Orthorhombic Ba2Cu2SO3 from first principles

Ba2Cu2SO3 was derived from BaCuO2 (P4/mmm) by replacing 25% of the O by S in an ordered pattern.

How was it computed?
The geometry is from r2SCAN (500 eV cutoff) under symmetry constraints. Values from the hybrid HSE06 and PBEsol follow a separate relaxation.

Computing times, on virtual CPUs of a shared AMD EPYC server
Method | k-points | One run
r2SCAN | 9×9×9 | 1.7 min on 1 CPU
PBEsol | 9×9×9 | 77 s on 1 CPU
HSE06 | 7×7×7 | 54 s on 6 CPUs
HSE12s | 7×7×7 | 57 s on 6 CPUs
PBEsol+DMFT (w2dynamics) | 8×8×8 | not given
One run is the wall time to compute the 8-atom cell from scratch, at fixed geometry with those k-points, plus any analysis of its bands, orbitals and charges, which differs between methods. DMFT's k-points and times are for primitive cells, which can have fewer atoms, and one run covers its bands and all the iterations of its loop.

A machine-learned potential finds that this structure, once disturbed, distorts and gains at least 100 meV per atom. The formation energy's elemental references include the S8 molecule. HSE06 tends to make a metal's bands too wide and its moments too large, so a GGA is often nearer to measurement. The density of states is a broadened average over interpolated bands, and can be 20% or more from the value at the Fermi level itself.

What does the calculation predict?
Formation energy (eV/atom): r2SCAN gives −1.511, HSE06 gives −1.302, PBEsol gives −1.390
Volume per atom (Å³): r2SCAN gives 17.57, HSE06 gives 17.60, PBEsol gives 17.07
Bulk modulus (GPa): r2SCAN gives 87, HSE06 gives 84, PBEsol gives 88
Density of states within 0.4 eV of E_F (states/eV per atom): r2SCAN gives 0.35, HSE06 gives 0.22, PBEsol gives 0.41
Shear modulus (GPa): r2SCAN gives 41, HSE06 gives 41, PBEsol gives 39
Debye temperature from elasticity (K): r2SCAN gives 342, HSE06 gives 343, PBEsol gives 334

It has no band gap in r2SCAN, and the states at the Fermi level are mainly O p, S p and Cu d. It has none in HSE06 or HSE12s either. Dynamical mean-field theory (PBEsol+DMFT in w2dynamics; U = 9.4 eV and J = 0.98 eV on Cu d; a static U of 8 eV on O p and 3 eV on S p) describes the paramagnet at 600 K. Such results depend on U and J, and some true Mott insulators stay metals. The paramagnet is a Fermi liquid. It has a mass enhancement of 1.0 and no large unscreened d moment.

What is known of its stability?
At 0 K, PBEsol finds it unstable, with imaginary vibration at the zone centre (down to 121i cm⁻¹).

Where are the atoms?
The crystal is orthorhombic (Fmmm). Its primitive cell in extended XYZ format, in Å:
8
Lattice="4.103 0 3.9969 0 4.2851 3.9969 -4.103 0 3.9969" pbc="T T T"
S 0 2.143 1.998
O 0 2.143 5.995
O 2.052 0 1.998
O -2.052 0 1.998
Cu -1.892 2.143 5.995
Cu 1.892 2.143 5.995
Ba 0 0 0
Ba 0 0 3.997